Relaxed structures from a DFT study of Rh on Si's site in Si3N4 (P31c)

They can include metastable forms and reference structures, such as a clean host or a free molecule. Learned potentials proposed many of the starting structures, and made any amorphous part.

A periodic cell (N48RhSi35, charge -1), relaxed in r2SCAN:
84
Lattice="3.8763 -6.7139 5.6197 -7.7525 0 5.6197 -3.8763 -6.7139 -5.6197" pbc="T T T"
N -3.86 -6.763 -3.978
N -2.675 -8.877 -2.61
N -2.635 -4.581 -2.619
N -6.371 -6.758 -2.548
N -5.018 -9.346 -1.269
N -1.021 -6.299 -1.28
N -1.161 -2.635 -1.275
Si -3.52 -8.423 -1.163
N -3.888 -6.703 -1.19
N -8.814 -6.378 -1.238
Si -5.523 -6.148 -1.158
Si -2.583 -5.566 -1.181
N -5.632 -4.416 -1.227
Rh -0.972 -10.038 -0.063
Si -6.17 -9.597 0
Si -7.979 -7.258 0.015
Si -0.202 -7.096 0.01
Si -5.242 -3.288 0.013
Si -2.313 -2.883 0.012
N -2.549 -8.718 0.167
N -6.334 -6.738 0.241
N -2.689 -4.573 0.216
N -5.574 -9.03 1.546
N -8.783 -7.016 1.546
N -1.024 -6.973 1.536
N -5.031 -4.092 1.547
N -1.694 -2.33 1.547
Si -10.306 -7.866 1.646
Si -2.525 -7.848 1.605
Si -3.559 -5.02 1.648
Si 0.245 -11.766 1.679
N -1.303 -11.143 1.666
Si -5.498 -7.294 1.657
N -3.872 -6.72 1.654
Si -1.636 -0.587 1.669
N -0.024 -4.498 2.447
N -3.92 -11.213 2.518
N -7.746 -4.461 2.466
Si -4.115 -12.891 2.835
Si -2.343 -10.579 2.826
Si -5.238 -10.168 2.809
Si -0.221 -6.171 2.828
Si -7.967 -6.143 2.808
Si 1.542 -3.855 2.814
Si -6.178 -3.812 2.806
Si -1.343 -3.453 2.815
Si -9.103 -3.432 2.798
N -6.54 -11.299 3.034
N -2.634 -8.862 3.007
N 1.378 -6.804 3.037
N -6.319 -6.669 3.04
N -2.636 -4.601 3.038
N -6.553 -2.129 3.027
N -4.96 -9.367 4.331
N 1.997 -4.571 4.288
N -5.546 -4.376 4.327
Si -6.494 -12.294 4.448
Si -3.518 -8.412 4.426
N -1.028 -6.409 4.363
N -3.867 -6.715 4.458
Si 2.193 -6.215 4.452
Si -5.488 -6.105 4.462
Si -2.553 -5.588 4.46
Si -7.442 -1.71 4.457
N -7.508 -8.644 5.124
N -0.019 -8.97 5.311
N -3.869 -2.226 5.307
Si -6.118 -9.523 5.589
Si -0.235 -7.286 5.639
Si -5.217 -3.267 5.619
N -6.718 -11.188 5.791
N -2.625 -8.815 5.84
N -2.678 -4.57 5.841
N -6.495 -2.117 5.825
N 1.415 -6.825 5.851
N -6.301 -6.563 5.899
N -5.524 -9.01 7.133
N -1.04 -7.029 7.172
N -5.037 -4.074 7.151
Si -2.573 -7.829 7.265
Si -5.51 -7.268 7.263
N -3.878 -6.699 7.279
Si -3.581 -4.997 7.264
N -3.897 -6.733 10.083

A periodic cell (N48RhSi35, charge -1, atomic moments summing to 1.7 μB), relaxed in r2SCAN:
84
Lattice="3.8763 -6.7139 5.6197 -7.7525 0 5.6197 -3.8763 -6.7139 -5.6197" pbc="T T T"
N -3.872 -6.758 -3.979
N -2.692 -8.886 -2.618
N -6.365 -6.732 -2.558
N -2.61 -4.607 -2.6
N -5.031 -9.354 -1.277
N -1.024 -6.328 -1.273
N -1.166 -2.642 -1.275
Si -3.534 -8.438 -1.165
N -3.887 -6.711 -1.181
N -8.819 -6.372 -1.237
Si -2.574 -5.583 -1.164
N -5.652 -4.414 -1.177
Si -5.523 -6.146 -1.148
Rh -1.049 -10.09 0.04
Si -6.179 -9.599 -0.002
Si -7.986 -7.258 0.013
Si -0.21 -7.167 -0.005
Si -5.245 -3.272 0.035
Si -2.321 -2.891 0.007
N -2.621 -8.767 0.205
N -6.34 -6.748 0.239
N -2.695 -4.577 0.222
N -5.588 -9.033 1.548
N -8.793 -7.02 1.545
N -1.035 -7.013 1.523
N -1.705 -2.322 1.538
Si -10.316 -7.868 1.643
Si -2.55 -7.859 1.621
N -5.029 -4.082 1.558
Si 0.266 -11.772 1.71
Si -5.509 -7.298 1.658
N -3.884 -6.719 1.661
Si -3.569 -5.022 1.654
Si -1.645 -0.582 1.657
N -1.232 -11.041 1.79
N -0.037 -4.51 2.43
N -3.913 -11.2 2.526
N -7.75 -4.469 2.466
Si -4.118 -12.878 2.838
Si -5.248 -10.166 2.814
Si -7.977 -6.152 2.812
Si -0.232 -6.191 2.81
Si 1.539 -3.861 2.756
Si -6.186 -3.816 2.802
Si -1.35 -3.456 2.805
Si -9.104 -3.441 2.798
Si -2.357 -10.555 2.897
N -6.542 -11.308 3.028
N -2.653 -8.849 3.039
N 1.352 -6.851 3.03
N -6.329 -6.674 3.036
N -2.643 -4.601 3.038
N -6.558 -2.133 3.026
N 2.141 -4.581 4.129
N -4.976 -9.371 4.343
N -5.562 -4.383 4.32
Si -6.511 -12.3 4.446
N -1.036 -6.405 4.355
Si 2.205 -6.211 4.404
Si -3.542 -8.406 4.45
N -3.879 -6.71 4.466
Si -5.502 -6.11 4.459
Si -2.562 -5.587 4.46
Si -7.447 -1.721 4.456
N -7.556 -8.716 5.074
N -0.02 -8.957 5.319
N -3.874 -2.222 5.285
Si -6.156 -9.542 5.582
Si -0.232 -7.266 5.634
Si -5.219 -3.262 5.59
N -6.741 -11.211 5.806
N 1.415 -6.767 5.841
N -2.679 -4.573 5.841
N -6.501 -2.12 5.823
N -2.633 -8.805 5.854
N -6.317 -6.615 5.877
N -5.548 -9.033 7.127
N -5.048 -4.076 7.1
N -1.041 -7.016 7.172
Si -2.577 -7.819 7.274
Si -5.527 -7.293 7.255
N -3.896 -6.702 7.281
Si -3.598 -4.995 7.261
N -3.898 -6.754 10.077

A periodic cell (N48RhSi35, charge +1), relaxed in r2SCAN:
84
Lattice="3.8763 -6.7139 5.6197 -7.7525 0 5.6197 -3.8763 -6.7139 -5.6197" pbc="T T T"
N -3.879 -6.733 -3.98
N -2.667 -8.865 -2.617
N -6.334 -6.686 -2.589
N -2.598 -4.606 -2.596
N -1.735 -11.236 -1.439
N -5.027 -9.346 -1.286
N -8.792 -6.362 -1.256
N -1.019 -6.367 -1.284
N -1.156 -2.626 -1.273
Si -3.542 -8.437 -1.181
N -3.871 -6.721 -1.179
Si -5.506 -6.143 -1.159
Si -2.564 -5.592 -1.16
N -5.592 -4.404 -1.241
Rh -1.08 -10.138 -0.03
Si -6.177 -9.597 -0.011
Si -7.975 -7.252 0.002
Si -0.233 -7.133 0.025
Si -5.224 -3.266 0.015
Si -2.31 -2.892 0.001
N -2.599 -8.808 0.197
N -6.332 -6.733 0.223
N -2.675 -4.578 0.214
N -5.571 -9.027 1.528
N -8.795 -6.995 1.526
N -1.036 -7.008 1.541
N -5.026 -4.091 1.534
N -1.701 -2.316 1.532
Si -2.554 -7.85 1.629
Si -10.307 -7.848 1.63
Si -5.504 -7.296 1.639
N -3.875 -6.724 1.638
Si -3.564 -5.021 1.641
Si -1.642 -0.591 1.647
Si 0.328 -11.776 1.701
N -1.145 -10.846 1.708
N -0.038 -4.492 2.441
N -3.893 -11.188 2.494
N -7.74 -4.472 2.475
Si 1.517 -3.828 2.719
Si -4.101 -12.873 2.817
Si -5.241 -10.156 2.79
Si -7.965 -6.154 2.799
Si -0.239 -6.167 2.822
Si -6.17 -3.817 2.797
Si -9.077 -3.44 2.821
Si -1.37 -3.446 2.803
Si -2.366 -10.52 2.887
N -6.533 -11.297 3.019
N -2.657 -8.834 3.037
N 1.388 -6.757 3.013
N -6.33 -6.7 3.028
N -2.645 -4.602 3.029
N -6.543 -2.135 3.022
N -4.993 -9.357 4.334
N -5.562 -4.392 4.324
Si -6.472 -12.312 4.414
N -1.03 -6.396 4.355
Si 2.241 -6.233 4.415
Si -5.499 -6.118 4.438
Si -3.54 -8.393 4.454
N -3.878 -6.707 4.459
Si -2.562 -5.582 4.454
Si -7.428 -1.725 4.451
N -0.001 -8.947 5.306
N -7.611 -8.8 5.278
N -3.873 -2.221 5.292
Si -6.086 -9.577 5.618
Si -0.226 -7.26 5.627
Si -5.215 -3.267 5.591
N -6.747 -11.22 5.78
N -2.626 -8.815 5.843
N -6.321 -6.686 5.845
N 1.426 -6.737 5.836
N -2.674 -4.568 5.833
N -6.498 -2.12 5.829
N -5.049 -4.097 7.112
N -5.536 -9.033 7.151
N -1.027 -7.014 7.163
Si -3.579 -5.003 7.245
Si -2.558 -7.827 7.266
Si -5.501 -7.287 7.251
N -3.879 -6.707 7.27
N -3.873 -6.745 10.069

A periodic cell (N48RhSi35, charge -3), relaxed in r2SCAN:
84
Lattice="3.8763 -6.7139 5.6197 -7.7525 0 5.6197 -3.8763 -6.7139 -5.6197" pbc="T T T"
Si -5.467 -6.993 -3.981
N -3.726 -6.836 -4.018
N -2.622 -8.878 -2.592
N -2.64 -4.567 -2.604
N -6.426 -6.814 -2.505
N -1.586 -11.249 -1.457
N -4.997 -9.321 -1.28
N -8.815 -6.402 -1.261
N -1.043 -6.342 -1.279
N -5.617 -4.339 -1.276
N -1.162 -2.622 -1.277
Si -3.521 -8.373 -1.189
N -3.908 -6.657 -1.227
Si -5.538 -6.078 -1.202
Si -2.587 -5.544 -1.167
Si -6.139 -9.585 -0.009
Si -7.947 -7.253 -0.022
Si -0.296 -7.255 0.019
Si -5.266 -3.248 -0.016
Si -2.309 -2.807 0.039
N -2.647 -8.578 0.198
N -6.322 -6.691 0.221
N -2.68 -4.523 0.219
Rh -1.402 -10.151 0.512
N -5.574 -9.001 1.542
N -8.721 -7.064 1.533
N -5.045 -4.052 1.524
N -1.683 -2.214 1.539
Si -10.232 -7.931 1.632
Si -5.497 -7.256 1.639
N -1.062 -6.924 1.554
Si -3.565 -4.966 1.644
Si 0.341 -11.845 1.651
Si -2.557 -7.807 1.667
N -3.892 -6.646 1.687
N -1.362 -11.756 1.777
N -3.887 -11.166 2.537
N -7.761 -4.469 2.48
N 0.002 -4.447 2.477
Si -2.237 -10.482 2.688
Si -4.112 -12.858 2.835
Si -5.221 -10.134 2.832
Si -7.979 -6.161 2.815
Si -0.22 -6.127 2.809
Si 1.613 -3.852 2.829
Si -6.192 -3.811 2.784
Si -9.116 -3.425 2.799
Si -1.335 -3.373 2.775
N -6.504 -11.308 3.022
N 1.361 -6.8 2.999
N -6.337 -6.674 3.028
N -2.633 -4.543 3.03
N -6.553 -2.129 3.017
N -2.756 -8.784 3.07
N -1.042 -6.374 4.345
N -5.554 -4.387 4.301
N -5.093 -9.306 4.368
Si 2.236 -6.161 4.371
Si -2.567 -5.556 4.444
Si -6.48 -12.297 4.454
Si -3.62 -8.389 4.475
N -3.897 -6.671 4.488
Si -5.529 -6.117 4.455
Si -7.434 -1.716 4.459
N -7.775 -8.881 5.322
N -0.037 -8.936 5.31
N -3.837 -2.225 5.271
Si -6.269 -9.591 5.635
Si -0.231 -7.249 5.613
Si -5.178 -3.276 5.572
N 1.413 -6.8 5.748
N -6.365 -6.689 5.831
N -2.66 -4.556 5.841
N -6.458 -2.155 5.798
N -6.521 -11.303 5.857
N -2.666 -8.798 5.851
N -5.542 -9.027 7.134
N -1.051 -6.987 7.149
N -5.027 -4.071 7.095
Si -5.544 -7.295 7.233
Si -2.58 -7.806 7.264
N -3.906 -6.693 7.27
Si -3.577 -4.989 7.269
N -3.875 -6.753 10.063

A periodic cell (N48RhSi35, charge -3, atomic moments summing to 1.6 μB), relaxed in r2SCAN:
84
Lattice="3.8763 -6.7139 5.6197 -7.7525 0 5.6197 -3.8763 -6.7139 -5.6197" pbc="T T T"
Si -5.462 -6.996 -3.964
N -3.725 -6.819 -4.042
N -2.645 -8.864 -2.594
N -2.636 -4.549 -2.609
N -6.435 -6.829 -2.497
N -1.703 -11.221 -1.354
N -5.013 -9.314 -1.283
N -8.825 -6.438 -1.268
N -1.045 -6.339 -1.283
N -5.667 -4.346 -1.26
N -1.161 -2.613 -1.278
Si -3.542 -8.354 -1.187
N -3.923 -6.636 -1.246
Si -5.551 -6.08 -1.195
Si -2.59 -5.538 -1.178
Si -6.144 -9.587 -0.008
Si -7.952 -7.266 -0.015
Si -0.267 -7.263 -0.004
Si -5.268 -3.251 -0.019
Si -2.305 -2.808 0.038
N -2.671 -8.551 0.18
N -6.328 -6.702 0.226
N -2.683 -4.523 0.218
Rh -1.346 -10.156 0.512
N -5.575 -9.007 1.543
N -8.722 -7.066 1.537
N -1.046 -6.944 1.543
N -5.043 -4.042 1.528
N -1.685 -2.214 1.539
Si 0.343 -11.815 1.631
Si -10.24 -7.921 1.629
Si -2.575 -7.782 1.63
Si -5.503 -7.261 1.644
Si -3.567 -4.957 1.645
N -3.903 -6.634 1.691
N -1.348 -11.748 1.849
N -3.93 -11.209 2.521
N -7.753 -4.467 2.487
N -0.008 -4.445 2.471
Si -2.315 -10.555 2.689
Si -4.126 -12.9 2.835
Si -5.237 -10.145 2.827
Si -7.977 -6.159 2.816
Si -0.218 -6.127 2.8
Si -6.186 -3.808 2.795
Si -9.106 -3.417 2.795
Si -1.341 -3.37 2.776
Si 1.587 -3.836 2.861
N -6.526 -11.304 3.035
N -2.71 -8.815 3.016
N 1.378 -6.771 3.002
N -6.333 -6.673 3.033
N -2.633 -4.544 3.032
N -6.557 -2.126 3.016
N -5.039 -9.326 4.348
N -1.035 -6.377 4.34
N -5.542 -4.389 4.309
Si -3.58 -8.404 4.438
Si 2.22 -6.152 4.402
Si -2.562 -5.56 4.442
Si -6.466 -12.301 4.46
N -3.88 -6.688 4.467
Si -5.514 -6.122 4.457
Si -7.437 -1.703 4.459
N -7.684 -8.856 5.251
N -0.033 -8.942 5.298
N -3.846 -2.237 5.289
Si -6.224 -9.591 5.616
Si -0.232 -7.256 5.612
Si -5.188 -3.286 5.596
N -2.656 -8.794 5.837
N 1.408 -6.795 5.774
N -6.35 -6.65 5.846
N -2.664 -4.561 5.843
N -6.463 -2.153 5.799
N -6.446 -11.312 5.855
N -5.523 -9.016 7.129
N -1.054 -7.008 7.145
N -5.033 -4.071 7.136
Si -5.535 -7.283 7.233
Si -2.585 -7.814 7.255
N -3.898 -6.691 7.265
Si -3.578 -4.991 7.271
N -3.886 -6.733 10.061

A periodic cell (N48RhSi35, charge -2, atomic moments summing to 0.8 μB), relaxed in r2SCAN:
84
Lattice="3.8763 -6.7139 5.6197 -7.7525 0 5.6197 -3.8763 -6.7139 -5.6197" pbc="T T T"
N -3.841 -6.771 -3.983
N -2.669 -8.877 -2.611
N -2.635 -4.573 -2.605
N -6.382 -6.78 -2.53
N -1.695 -11.256 -1.439
N -5.004 -9.346 -1.268
N -1.02 -6.287 -1.286
N -1.161 -2.635 -1.284
N -3.877 -6.705 -1.181
N -8.821 -6.378 -1.23
Si -5.517 -6.151 -1.152
Si -2.574 -5.56 -1.175
N -5.654 -4.418 -1.17
Si -3.495 -8.435 -1.149
Si -0.196 -7.189 -0.053
Si -6.158 -9.595 -0.001
Si -7.973 -7.258 0.013
Si -5.239 -3.277 0.033
Si -2.307 -2.872 0.012
Rh -0.937 -10.053 0.168
N -2.585 -8.761 0.214
N -6.325 -6.749 0.243
N -2.685 -4.562 0.222
N -8.771 -7.026 1.546
N -1.005 -7.004 1.506
N -1.686 -2.307 1.54
N -5.577 -9.027 1.553
Si -10.297 -7.872 1.645
Si -2.518 -7.86 1.618
N -5.02 -4.079 1.562
Si 0.241 -11.769 1.701
Si -5.488 -7.29 1.66
N -3.86 -6.713 1.667
Si -3.553 -5.014 1.653
Si -1.631 -0.541 1.66
N -1.345 -11.293 1.796
N -0.004 -4.492 2.45
N -3.929 -11.207 2.545
N -7.754 -4.452 2.456
Si -4.117 -12.886 2.847
Si -5.246 -10.16 2.827
Si -0.211 -6.176 2.797
Si -7.965 -6.14 2.806
Si 1.584 -3.851 2.802
Si -6.184 -3.814 2.803
Si -9.118 -3.424 2.778
Si -1.322 -3.439 2.808
Si -2.352 -10.589 2.877
N -6.536 -11.305 3.033
N -2.625 -8.864 3.032
N 1.374 -6.819 3.029
N -6.305 -6.633 3.021
N -2.622 -4.59 3.035
N -6.551 -2.127 3.025
N -4.956 -9.367 4.345
N -1.022 -6.406 4.345
N -5.546 -4.373 4.321
Si -3.525 -8.413 4.441
Si 2.213 -6.17 4.416
Si -6.51 -12.287 4.458
N -3.86 -6.708 4.46
Si -5.486 -6.103 4.458
Si -2.543 -5.582 4.455
Si -7.444 -1.711 4.455
N -7.526 -8.663 4.888
N -0.016 -8.959 5.318
N -3.857 -2.223 5.29
Si -6.202 -9.503 5.55
Si -0.222 -7.268 5.629
Si -5.208 -3.258 5.597
N -6.713 -11.201 5.818
N 1.421 -6.787 5.827
N -2.663 -4.57 5.841
N -6.488 -2.118 5.818
N -2.621 -8.804 5.852
N -6.305 -6.597 5.872
N -5.562 -9.009 7.11
N -5.029 -4.068 7.109
Si -5.521 -7.275 7.25
N -1.035 -7.015 7.167
Si -2.57 -7.816 7.27
N -3.884 -6.697 7.275
Si -3.583 -4.991 7.265
N -3.892 -6.744 10.078

A periodic cell (N48RhSi35, charge -2, atomic moments summing to 2.6 μB), relaxed in r2SCAN:
84
Lattice="3.8763 -6.7139 5.6197 -7.7525 0 5.6197 -3.8763 -6.7139 -5.6197" pbc="T T T"
N -3.853 -6.741 -3.997
N -2.709 -8.877 -2.623
N -6.342 -6.712 -2.574
N -2.548 -4.622 -2.584
N -5.045 -9.338 -1.301
N -8.785 -6.4 -1.267
N -1.013 -6.376 -1.26
N -1.141 -2.637 -1.273
Si -3.57 -8.398 -1.169
N -3.894 -6.666 -1.212
Si -5.518 -6.111 -1.158
Si -2.549 -5.587 -1.158
N -5.679 -4.389 -1.155
Rh -1.293 -10.179 -0.023
Si -6.163 -9.594 -0.004
Si -7.965 -7.254 0.004
Si -0.193 -7.244 0.006
Si -5.242 -3.249 0.034
Si -2.306 -2.884 -0.002
N -2.792 -8.689 0.242
N -6.324 -6.738 0.233
N -2.677 -4.568 0.226
N -8.764 -7.038 1.547
N -1.05 -7.009 1.519
N -1.695 -2.306 1.527
N -5.597 -9.023 1.552
Si -10.304 -7.854 1.64
Si -2.582 -7.823 1.626
N -5.013 -4.049 1.557
Si -1.621 -0.559 1.643
Si 0.329 -11.745 1.69
Si -5.505 -7.287 1.66
N -3.901 -6.67 1.696
Si -3.565 -4.996 1.658
N -1.107 -10.956 1.871
N -0.046 -4.507 2.401
N -3.878 -11.181 2.513
N -7.716 -4.478 2.488
Si 1.528 -3.85 2.712
Si -4.092 -12.863 2.823
Si -5.225 -10.154 2.819
Si -7.97 -6.161 2.827
Si -0.227 -6.196 2.791
Si -6.165 -3.81 2.807
Si -9.069 -3.446 2.8
Si -1.35 -3.446 2.794
Si -2.311 -10.522 2.888
N -6.511 -11.31 3.037
N -2.658 -8.822 3.045
N 1.341 -6.895 3.018
N -6.324 -6.683 3.048
N -2.643 -4.582 3.043
N -6.537 -2.127 3.026
N 2.161 -4.634 4.013
N -4.973 -9.362 4.347
N -1.023 -6.388 4.348
N -5.539 -4.38 4.319
Si 2.226 -6.231 4.37
Si -6.457 -12.3 4.468
Si -3.547 -8.4 4.456
N -3.871 -6.699 4.48
Si -5.499 -6.112 4.468
Si -2.555 -5.576 4.461
Si -7.426 -1.712 4.455
N -7.555 -8.802 5.196
N -0.006 -8.946 5.31
N -3.853 -2.217 5.272
Si -6.15 -9.599 5.61
Si -0.217 -7.253 5.622
Si -5.196 -3.25 5.577
N 1.432 -6.753 5.824
N -2.662 -4.567 5.849
N -6.48 -2.114 5.82
N -6.512 -11.299 5.867
N -2.622 -8.782 5.857
N -6.314 -6.616 5.883
N -5.486 -9.043 7.132
N -5.028 -4.053 7.083
Si -5.515 -7.31 7.248
N -1.024 -7 7.16
Si -2.563 -7.802 7.276
N -3.887 -6.691 7.289
Si -3.586 -4.984 7.277
N -3.868 -6.748 10.073

A periodic cell (N48RhSi35, atomic moments summing to 0.8 μB), relaxed in r2SCAN:
84
Lattice="3.8763 -6.7139 5.6197 -7.7525 0 5.6197 -3.8763 -6.7139 -5.6197" pbc="T T T"
N -3.866 -6.752 -3.977
N -2.665 -8.872 -2.608
N -6.348 -6.721 -2.567
N -2.612 -4.596 -2.608
N -1.808 -11.268 -1.387
N -5.02 -9.347 -1.276
N -1.016 -6.332 -1.279
N -1.156 -2.631 -1.272
Si -3.531 -8.427 -1.17
N -3.876 -6.709 -1.183
N -8.801 -6.37 -1.244
Si -5.511 -6.144 -1.155
Si -2.569 -5.578 -1.17
N -5.61 -4.409 -1.227
Rh -1.037 -10.088 -0.048
Si -6.171 -9.597 -0.003
Si -7.975 -7.254 0.012
Si -0.208 -7.113 0.018
Si -5.229 -3.275 0.018
Si -2.308 -2.89 0.008
N -2.579 -8.759 0.185
N -6.33 -6.735 0.234
N -2.679 -4.577 0.217
N -5.569 -9.029 1.54
N -8.787 -7.006 1.54
N -1.026 -6.995 1.538
N -5.024 -4.09 1.544
N -1.694 -2.326 1.541
Si -10.303 -7.86 1.641
Si -2.539 -7.847 1.62
N -3.872 -6.721 1.649
Si -3.559 -5.02 1.648
Si 0.288 -11.774 1.692
N -1.217 -10.99 1.691
Si -5.499 -7.295 1.651
Si -1.635 -0.595 1.662
N -0.028 -4.499 2.445
N -3.901 -11.201 2.508
N -7.739 -4.466 2.471
Si -4.104 -12.881 2.829
Si -5.235 -10.163 2.802
Si -0.228 -6.173 2.827
Si -7.962 -6.148 2.806
Si -6.17 -3.814 2.803
Si 1.533 -3.844 2.767
Si -1.352 -3.452 2.811
Si -9.087 -3.436 2.81
Si -2.349 -10.55 2.861
N -6.533 -11.298 3.028
N -2.642 -8.849 3.024
N 1.384 -6.786 3.03
N -6.322 -6.687 3.039
N -2.636 -4.602 3.036
N -6.545 -2.132 3.027
N -4.972 -9.362 4.334
N -5.549 -4.382 4.326
Si -6.482 -12.303 4.433
Si -3.525 -8.403 4.442
N -1.024 -6.403 4.363
Si 2.22 -6.226 4.437
N -3.869 -6.711 4.461
Si -5.489 -6.109 4.453
Si -2.554 -5.587 4.459
Si -7.432 -1.718 4.456
N -7.559 -8.721 5.203
N -0.006 -8.957 5.312
N -3.868 -2.223 5.301
Si -6.101 -9.549 5.602
Si -0.226 -7.272 5.639
Si -5.212 -3.266 5.607
N -6.732 -11.203 5.787
N -2.622 -8.813 5.844
N -2.672 -4.57 5.838
N -6.494 -2.12 5.83
N 1.424 -6.776 5.852
N -6.305 -6.616 5.877
N -5.528 -9.022 7.141
N -5.04 -4.085 7.133
N -1.03 -7.021 7.172
Si -2.562 -7.827 7.269
Si -5.503 -7.277 7.26
N -3.875 -6.702 7.277
Si -3.577 -4.999 7.256
N -3.883 -6.74 10.079

A periodic cell (N48RhSi35, charge -5), relaxed in r2SCAN:
84
Lattice="3.8763 -6.7139 5.6197 -7.7525 0 5.6197 -3.8763 -6.7139 -5.6197" pbc="T T T"
N -3.721 -6.769 -4.093
Si -5.463 -6.959 -3.951
N -2.661 -8.846 -2.608
N -2.622 -4.567 -2.611
N -6.465 -6.931 -2.452
N -1.63 -11.204 -1.414
N -5.009 -9.328 -1.283
N -8.825 -6.492 -1.29
N -1.033 -6.353 -1.282
N -1.152 -2.608 -1.279
Si -3.532 -8.368 -1.165
N -3.909 -6.645 -1.242
Si -5.541 -6.072 -1.232
Si -2.581 -5.544 -1.198
N -5.662 -4.338 -1.209
Si -6.131 -9.588 -0.002
Si -7.932 -7.265 -0.026
Si -0.248 -7.3 -0.012
Si -5.267 -3.241 0.004
Si -2.299 -2.806 0.033
N -2.729 -8.644 0.218
N -6.311 -6.699 0.223
N -2.673 -4.526 0.211
Rh -1.227 -10.282 0.729
N -8.698 -7.082 1.536
N -1.048 -6.952 1.522
N -5.03 -4.037 1.548
N -1.668 -2.228 1.531
Si 0.262 -11.687 1.58
N -5.583 -9.004 1.552
Si -10.255 -7.876 1.621
Si -2.552 -7.846 1.635
Si -5.485 -7.256 1.638
Si -3.555 -4.971 1.637
N -3.883 -6.642 1.69
N -1.444 -11.903 2.02
N -7.745 -4.46 2.5
N 0.004 -4.45 2.469
N -3.915 -11.194 2.58
Si -2.251 -10.52 2.706
Si -4.103 -12.893 2.843
Si -5.219 -10.134 2.85
Si -7.974 -6.158 2.811
Si -0.217 -6.138 2.783
Si -6.184 -3.799 2.804
Si -9.121 -3.422 2.791
Si -1.328 -3.37 2.776
Si 1.604 -3.819 2.851
N -6.508 -11.305 3.032
N 1.375 -6.775 3.003
N -6.319 -6.652 3.029
N -2.624 -4.546 3.025
N -6.547 -2.115 3.018
N -2.756 -8.792 3.058
N -1.031 -6.375 4.332
N -5.541 -4.373 4.318
N -5.057 -9.281 4.354
Si 2.243 -6.118 4.394
Si -2.555 -5.556 4.439
Si -6.427 -12.295 4.472
Si -3.601 -8.386 4.459
N -3.883 -6.663 4.489
Si -5.514 -6.107 4.462
Si -7.434 -1.685 4.459
N -7.679 -8.874 5.217
N -0.031 -8.935 5.315
N -3.831 -2.24 5.288
Si -6.244 -9.616 5.628
Si -0.217 -7.244 5.606
Si -5.184 -3.264 5.596
N -6.264 -11.335 5.849
N 1.421 -6.798 5.752
N -6.344 -6.64 5.85
N -2.652 -4.561 5.842
N -6.461 -2.141 5.798
N -2.655 -8.778 5.853
N -5.515 -9.007 7.133
N -1.047 -6.982 7.134
N -5.02 -4.058 7.12
Si -5.532 -7.285 7.237
Si -2.573 -7.795 7.263
N -3.894 -6.681 7.267
Si -3.568 -4.979 7.279
N -3.867 -6.719 10.04

A periodic cell (N48RhSi35, charge -4, atomic moments summing to 0.9 μB), relaxed in r2SCAN:
84
Lattice="3.8763 -6.7139 5.6197 -7.7525 0 5.6197 -3.8763 -6.7139 -5.6197" pbc="T T T"
N -3.699 -6.806 -4.076
Si -5.441 -6.974 -3.972
N -2.635 -8.873 -2.616
N -2.628 -4.567 -2.617
N -6.432 -6.876 -2.487
N -1.616 -11.241 -1.444
N -4.991 -9.335 -1.291
N -3.903 -6.659 -1.252
N -8.811 -6.46 -1.28
N -1.03 -6.369 -1.286
N -1.145 -2.627 -1.283
Si -3.515 -8.378 -1.192
Si -5.53 -6.085 -1.218
Si -2.575 -5.556 -1.194
N -5.635 -4.348 -1.245
Si -6.12 -9.598 -0.012
Si -7.926 -7.272 -0.03
Si -0.262 -7.308 0.003
Si -5.256 -3.252 -0.011
Si -2.29 -2.817 0.033
N -2.668 -8.605 0.185
N -6.303 -6.707 0.218
N -2.667 -4.535 0.205
Rh -1.409 -10.263 0.619
N -5.562 -9.015 1.541
N -8.691 -7.085 1.527
N -1.045 -6.952 1.537
N -5.024 -4.054 1.528
N -1.662 -2.224 1.529
Si 0.308 -11.764 1.599
Si -10.227 -7.913 1.614
Si -2.545 -7.839 1.638
Si -5.479 -7.268 1.636
Si -3.546 -4.979 1.633
N -3.878 -6.653 1.682
N -1.384 -11.844 1.911
N -7.741 -4.48 2.487
N 0.011 -4.46 2.458
N -3.895 -11.196 2.562
Si -2.248 -10.505 2.702
Si -4.098 -12.891 2.836
Si -5.208 -10.145 2.839
Si -7.965 -6.175 2.812
Si -0.206 -6.145 2.789
Si -6.176 -3.817 2.786
Si 1.614 -3.848 2.829
Si -9.103 -3.435 2.79
Si -1.32 -3.381 2.763
N -6.497 -11.315 3.023
N 1.377 -6.808 2.995
N -6.316 -6.679 3.026
N -2.617 -4.554 3.022
N -6.539 -2.135 3.011
N -2.75 -8.788 3.061
N -1.024 -6.383 4.334
N -5.535 -4.392 4.3
N -5.058 -9.31 4.36
Si 2.245 -6.153 4.372
Si -2.549 -5.564 4.436
Si -6.446 -12.309 4.456
Si -3.601 -8.393 4.463
N -3.879 -6.673 4.485
Si -5.512 -6.124 4.458
Si -7.422 -1.712 4.452
N -7.702 -8.908 5.305
N -0.021 -8.946 5.308
N -3.819 -2.245 5.272
Si -6.235 -9.616 5.628
Si -0.21 -7.256 5.605
Si -5.166 -3.283 5.574
N 1.43 -6.807 5.748
N -6.381 -11.335 5.848
N -2.649 -8.796 5.847
N -6.346 -6.667 5.839
N -2.641 -4.568 5.838
N -6.442 -2.158 5.787
N -5.501 -9.03 7.127
N -1.037 -6.999 7.138
N -5.011 -4.073 7.1
Si -5.528 -7.301 7.226
Si -2.567 -7.811 7.258
N -3.889 -6.696 7.263
Si -3.562 -4.995 7.269
N -3.864 -6.747 10.042
